Crystal record: Na2V3O8 (P4bm)

The starting structure is that of K2V3O8 (P4bm), with K replaced by Na.

Method
VASP relaxed the atoms and the lattice in PBE+U, with PBE PAW potentials (O, Na_pv, V_pv), a 520 eV cutoff, Gaussian smearing of 0.05 eV, U = 3.25 eV on V d and 3×3×5 k-points along the computed cell's own vectors. r2SCAN was run once at that geometry, with no U, from the same starting spins. The spins are collinear and spin–orbit coupling is left out, so no moment has an orbital part. An atom's moment is the part within a sphere round it, so the atoms' moments needn't add up to the cell's. In a test, such moments on V to Ni lay typically 0.2 to 0.4 μB from measured ordered moments. In a test, a search of spin orders like the one below ended with antiparallel spins for three in four known antiferromagnets, and with parallel ones for seven in eight ferromagnets.

Computing times, on virtual CPUs of a shared Intel Xeon server
Method | k-points | Work | Runs | Total CPU time
PBE+U (VASP) | 3×3×5 | 1 cell of 26 atoms, relaxed | 3 | 67 min
r2SCAN (VASP) | 3×3×5 | 1 cell of 26 atoms, fixed geometry | 1 | 54 min
A total includes any relaxation, mostly from another method's geometry, and further runs for band edges, spin states, other properties or references, whose cells and meshes can differ.

A machine-learned potential finds that the relaxed structure, once disturbed, distorts and gains about 20 meV per atom or more. The PBE+U formation energy is against the pure elements, each relaxed by the same method but with no U on V. It includes the fitted corrections of Wang et al. (2021) that the Materials Project uses: −0.687 eV for each O and −1.700 eV for each V. In a test on known compounds, such values lay typically 0.05 eV per atom from measured enthalpies, and over 0.18 in one case of ten. It doesn't show whether the crystal is stable against other compounds.

Structure
The crystal is tetragonal, P4bm (No. 100), with a = 8.969 Å, c = 5.142 Å. These and the sites are of the conventional cell, and the computed one has 26 atoms.

Element | Site | Position | Spin moment in PBE+U (μB) | Spin moment in r2SCAN (μB)
O | 2a | 0, 0, 0.9422 | −0.11 | −0.12
O | 2b | 0, 1/2, 0.5229 | 0.00 | 0.00
O | 4c | 0.1419, 0.3581, 0.9625 | 0.00 | 0.00
O | 8d | 0.0921, 0.1897, 0.5092 | −0.01 | −0.01
Na | 4c | 0.3122, 0.1878, 0.2070 | 0.00 | 0.00
V | 4c | 0.1366, 0.3634, 0.6388 | 0.05 | 0.08
V | 2a | 0, 0, 0.6233 | 1.02 | 0.94

Results
Net spin moment of the 26-atom cell: PBE+U gives 2.00 μB, r2SCAN gives 1.99 μB
Formation energy: PBE+U gives −2.357 eV/atom
Volume: PBE+U gives 15.91 Å³ per atom

In PBE+U the state given has parallel spins, and a gap at the computed k-points. Its spins started with sizes of 3 μB on V. The crystal was first relaxed from a start with parallel spins, and one other pattern of signs was then tried at that geometry. The first state is the one given. The other had antiparallel spins that cancel, and lay within 1 meV per atom of V of it, above or below. So small a difference leaves the true order open. The relaxation kept the symmetry of the atoms and their starting spins. Any distortions of under 0.02 Å were then averaged out.